Relaxed structures: HfS3

In HfS3, one Hf atom in 8 was replaced by Al, Ga or Rh. All runs used one cell of 32 atoms, in which the atoms and the lattice relaxed.

Al substituting for Hf in HfS3 (P21/m), 1 in 8, spin-polarized, relaxed in r2SCAN+D3(BJ):
32
Lattice="-5.0736 7.2095 -0.0525 -5.0736 -7.2095 -0.0525 3.9694 0 9.0707" pbc="T T T"
S -5.428 -2.291 1.249
S -0.354 0.488 1.301
S -3.329 0.859 1.492
S -5.403 0.983 1.54
S -5.403 4.424 1.54
S -3.329 4.548 1.492
S -3.575 -6.056 1.705
S -3.575 -2.956 1.705
Hf -4.388 -0.886 3.069
Hf 0.686 -0.916 3.121
Hf -4.277 2.704 3.075
Al -4.102 -4.506 3.583
S -1.696 2.704 3.925
S -6.903 -0.873 3.96
S -1.829 -0.929 4.013
S -1.761 -4.506 4.072
S -4.337 0.913 4.928
S -4.337 4.494 4.928
S -4.347 -2.688 4.982
S 0.727 0.886 5.034
Hf -1.815 0.92 5.834
Hf -1.815 4.487 5.834
Hf -1.806 -2.692 5.91
Hf -6.88 0.889 5.857
S -5.827 -0.944 7.32
S -2.861 -4.506 7.442
S -0.753 -0.858 7.372
S -2.881 2.704 7.37
S -0.808 2.704 7.425
S -0.786 -4.506 7.471
S -2.826 -0.868 7.452
S 2.248 -0.934 7.504

Al substituting for Hf in HfS3 (P21/m), 1 in 8, spin-polarized, relaxed in rVV10:
32
Lattice="-5.1277 7.305 -0.0892 -5.1277 -7.305 -0.0892 4.0766 0 9.1542" pbc="T T T"
S -5.441 -2.31 1.199
S -0.313 0.484 1.288
S -3.307 0.88 1.457
S -5.418 1.001 1.488
S -5.418 4.478 1.488
S -3.307 4.599 1.457
S -3.559 -6.143 1.66
S -3.559 -2.988 1.66
Hf -4.392 -0.893 3.041
Hf 0.736 -0.933 3.131
Hf -4.284 2.739 3.055
Al -4.081 -4.566 3.565
S -6.942 -0.884 3.935
S -1.693 2.739 3.937
S -1.814 -0.942 4.025
S -1.737 -4.566 4.092
S -4.358 0.923 4.93
S -4.358 4.556 4.93
S -4.365 -2.727 4.974
S 0.763 0.9 5.063
Hf -1.804 -2.725 5.95
Hf -6.932 0.898 5.861
Hf -1.816 0.936 5.865
Hf -1.816 4.543 5.865
S -5.862 -0.963 7.33
S -0.734 -0.863 7.419
S -2.905 2.739 7.421
S -2.887 -4.566 7.491
S -0.777 -4.566 7.534
S -2.843 -0.878 7.511
S -0.798 2.739 7.478
S 2.285 -0.948 7.601

Al substituting for Hf in HfS3 (P21/m), 1 in 8, spin-polarized, relaxed in r2SCAN+rVV10:
32
Lattice="-5.0814 7.2124 -0.0427 -5.0814 -7.2124 -0.0427 3.9578 0 9.0713" pbc="T T T"
S -5.451 -2.294 1.262
S -0.37 0.491 1.305
S -3.348 0.86 1.501
S -3.348 4.55 1.501
S -5.426 0.983 1.552
S -5.426 4.426 1.552
S -3.591 -6.061 1.712
S -3.591 -2.954 1.712
Hf -4.407 -0.886 3.082
Hf 0.675 -0.917 3.125
Hf -4.295 2.705 3.088
Al -4.113 -4.508 3.593
S -1.711 2.705 3.932
S -6.923 -0.874 3.977
S -1.842 -0.93 4.02
S -1.771 -4.508 4.079
S -4.352 0.913 4.942
S -4.352 4.496 4.942
S -4.361 -2.689 4.995
S 0.72 0.886 5.038
Hf -1.824 0.92 5.841
Hf -1.824 4.489 5.841
Hf -1.815 -2.692 5.918
Hf -6.896 0.889 5.875
S -5.841 -0.945 7.34
S -0.76 -0.859 7.383
S -2.889 2.705 7.38
S -0.813 2.705 7.433
S -2.869 -4.508 7.453
S -0.79 -4.508 7.479
S -2.836 -0.868 7.46
S 2.245 -0.935 7.503

Ga substituting for Hf in HfS3 (P21/m), 1 in 8, spin-polarized, relaxed in r2SCAN+D3(BJ):
32
Lattice="-5.1005 7.2306 0.0011 -5.1005 -7.2306 0.0011 3.9006 0 8.9673" pbc="T T T"
S -3.332 -2.266 1.247
S -8.433 0.459 1.248
S -5.44 0.87 1.52
S -5.44 4.553 1.52
S -3.366 1.001 1.574
S -3.366 4.422 1.574
S -5.182 -2.925 1.69
S -0.082 1.118 1.688
Hf -4.38 -0.88 3.08
Hf -4.502 2.711 3.114
Hf -4.38 6.303 3.08
Ga -4.723 -4.519 3.59
S -1.954 -4.519 3.932
S -6.97 -0.932 4.002
S -1.87 -0.875 4.001
S -1.98 2.711 4.078
S -4.441 -2.682 4.999
S -4.452 0.902 4.956
S 0.66 0.875 4.998
S -4.452 4.521 4.956
Hf -1.891 -2.731 5.819
Hf -6.991 0.923 5.82
Hf -1.92 0.891 5.896
Hf -1.92 4.532 5.896
S -0.826 -4.519 7.346
S -2.898 -4.519 7.415
S -5.964 -0.886 7.394
S -2.936 -0.95 7.405
S -0.863 -0.922 7.393
S 2.164 -0.858 7.404
S -0.851 2.711 7.4
S -2.926 2.711 7.477

Ga substituting for Hf in HfS3 (P21/m), 1 in 8, spin-polarized, relaxed in rVV10:
32
Lattice="-5.1563 7.3306 -0.0117 -5.1563 -7.3306 -0.0117 3.9659 0 9.0337" pbc="T T T"
S -3.343 -2.279 1.214
S -8.499 0.446 1.202
S -5.49 0.891 1.502
S -5.49 4.607 1.502
S -5.225 -2.948 1.649
S -3.379 1.021 1.553
S -3.379 4.477 1.553
S -0.069 1.116 1.661
Hf -4.415 -0.887 3.073
Hf -4.533 2.749 3.118
Hf -4.415 6.385 3.073
Ga -4.761 -4.582 3.588
S -1.953 -4.582 3.956
S -7.037 -0.946 4.011
S -1.881 -0.887 4.022
S -1.999 2.749 4.109
S -4.48 -2.707 5.023
S -4.492 0.912 4.98
S 0.676 0.874 5.034
S -4.492 4.586 4.98
Hf -1.905 -2.769 5.864
Hf -7.061 0.936 5.852
Hf -1.937 0.903 5.944
Hf -1.937 4.595 5.944
S -0.826 -4.582 7.41
S -6.012 -0.899 7.437
S -0.856 -0.934 7.449
S -2.934 -4.582 7.476
S -2.963 -0.965 7.477
S 2.193 -0.868 7.488
S -2.96 2.749 7.547
S -0.849 2.749 7.462

Ga substituting for Hf in HfS3 (P21/m), 1 in 8, spin-polarized, relaxed in r2SCAN+rVV10:
32
Lattice="-5.1068 7.2324 0.0048 -5.1068 -7.2324 0.0048 3.899 0 8.9689" pbc="T T T"
S -3.341 -2.27 1.253
S -8.448 0.462 1.258
S -5.451 0.869 1.523
S -5.451 4.555 1.523
S -3.374 1 1.578
S -3.374 4.424 1.578
S -5.197 -2.924 1.691
S -0.091 1.116 1.686
Hf -4.389 -0.881 3.086
Hf -4.511 2.712 3.12
Hf -4.389 6.305 3.086
Ga -4.737 -4.52 3.594
S -1.958 -4.52 3.933
S -6.983 -0.933 4.009
S -1.876 -0.875 4.004
S -1.987 2.712 4.081
S -4.449 -2.683 5.005
S -4.46 0.902 4.963
S 0.657 0.875 5
S -4.46 4.522 4.963
Hf -1.895 -2.731 5.822
Hf -7.002 0.923 5.827
Hf -1.925 0.891 5.901
Hf -1.925 4.533 5.901
S -2.906 -4.52 7.417
S -0.83 -4.52 7.352
S -2.938 -0.951 7.415
S -5.968 -0.887 7.398
S -0.861 -0.921 7.393
S 2.169 -0.857 7.41
S -0.855 2.712 7.407
S -2.934 2.712 7.481

Rh substituting for Hf in HfS3 (P21/m), 1 in 8, spin-polarized, relaxed in r2SCAN+D3(BJ):
32
Lattice="-5.0196 7.2405 -0.0676 -5.0196 -7.2405 -0.0676 3.9527 0 9.1084" pbc="T T T"
S -5.321 -2.272 1.185
S -0.302 0.462 1.252
S -3.264 0.864 1.47
S -5.346 1 1.519
S -5.346 4.431 1.519
S -3.264 4.566 1.47
S -3.533 -6.081 1.813
S -3.533 -2.969 1.813
Hf -4.331 -0.878 3.041
Hf -4.209 2.715 3.025
Hf 0.688 -0.932 3.109
Rh -4.066 -4.525 3.541
S -1.614 2.715 3.946
S -6.822 -0.887 3.959
S -1.802 -0.923 4.026
S -1.79 -4.525 4.11
S -4.287 0.947 4.902
S -4.287 4.483 4.902
S -4.279 -2.671 4.995
S 0.741 0.861 5.063
Hf -1.782 0.929 5.846
Hf -1.782 4.501 5.846
Hf -1.789 -2.7 5.934
Hf -6.808 0.89 5.867
S -5.737 -0.954 7.31
S -0.717 -0.856 7.378
S -2.846 2.715 7.382
S -0.775 2.715 7.437
S -2.839 -4.525 7.465
S -0.765 -4.525 7.486
S 2.232 -0.952 7.546
S -2.788 -0.858 7.479

Rh substituting for Hf in HfS3 (P21/m), 1 in 8, spin-polarized, relaxed in rVV10:
32
Lattice="-5.0713 7.3329 -0.1156 -5.0713 -7.3329 -0.1156 4.079 0 9.2096" pbc="T T T"
S -5.314 -2.289 1.117
S -0.243 0.455 1.232
S -3.22 0.88 1.435
S -3.22 4.619 1.435
S -5.341 1.014 1.462
S -5.341 4.485 1.462
S -3.495 -6.166 1.752
S -3.495 -3 1.752
Hf -4.319 -0.89 3.01
Hf -4.202 2.75 2.998
Hf -4.319 6.39 3.01
Rh -4.053 -4.583 3.5
S -6.846 -0.898 3.924
S -1.775 -0.935 4.04
S -1.595 2.75 3.96
S -1.754 -4.583 4.128
S -4.294 0.957 4.899
S -4.294 4.542 4.899
S -4.287 -2.704 4.991
S 0.784 0.871 5.106
Hf -1.773 0.944 5.883
Hf -1.773 4.555 5.883
Hf -1.779 -6.433 5.975
Hf -1.779 -2.733 5.975
S -5.763 -0.968 7.315
S -0.692 -0.865 7.431
S -2.867 2.75 7.436
S -2.859 -4.583 7.515
S -2.798 -0.868 7.541
S -0.76 2.75 7.498
S -0.751 -4.583 7.551
S 2.273 -0.966 7.656

Rh substituting for Hf in HfS3 (P21/m), 1 in 8, spin-polarized, relaxed in r2SCAN+rVV10:
32
Lattice="-5.027 7.2397 -0.0597 -5.027 -7.2397 -0.0597 3.9441 0 9.1119" pbc="T T T"
S -5.34 -2.277 1.197
S -0.314 0.467 1.256
S -3.28 0.862 1.479
S -5.365 0.998 1.53
S -5.365 4.432 1.53
S -3.28 4.568 1.479
S -3.543 -6.082 1.818
S -3.543 -2.968 1.818
Hf -4.224 2.715 3.036
Hf -4.347 -0.88 3.055
Hf 0.68 -0.929 3.115
Rh -4.076 -4.525 3.547
S -6.84 -0.886 3.974
S -1.813 -0.924 4.033
S -1.626 2.715 3.951
S -1.8 -4.525 4.116
S -4.301 0.947 4.916
S -4.301 4.483 4.916
S -4.292 -2.674 5.009
S 0.735 0.864 5.068
Hf -1.798 -2.699 5.943
Hf -6.825 0.889 5.883
Hf -1.79 0.93 5.854
Hf -1.79 4.5 5.854
S -5.75 -0.953 7.329
S -0.723 -0.857 7.388
S -2.855 2.715 7.392
S -0.78 2.715 7.447
S -2.847 -4.525 7.477
S -0.77 -4.525 7.495
S 2.23 -0.952 7.548
S -2.797 -0.857 7.489
